Relaxed structures: CdS

Biaxial strain was applied to CdS in the (111) plane. Positive strain is tensile. The atoms and the rest of the lattice relaxed, so that the only stress is the imposed one.

CdS (F-43m), +0.75% biaxial strain in the (111) plane, relaxed in PBEsol (VASP):
{"group": "R3m", "cell": {"a": 4.155, "c": 10.034}, "sites": [["Cd", "3a", 0, 0, 0.0011], ["S", "3a", 0, 0, 0.7489]]}

CdS (F-43m), +1.5% biaxial strain in the (111) plane, relaxed in PBEsol (VASP):
{"group": "R3m", "cell": {"a": 4.186, "c": 9.966}, "sites": [["Cd", "3a", 0, 0, 0.0021], ["S", "3a", 0, 0, 0.7479]]}

CdS (F-43m), +1.5% biaxial strain in the (111) plane, other dimensions held, relaxed in PBEsol (VASP):
{"group": "R3m", "cell": {"a": 4.186, "c": 10.103}, "sites": [["Cd", "3a", 0, 0, 0.001], ["S", "3a", 0, 0, 0.749]]}
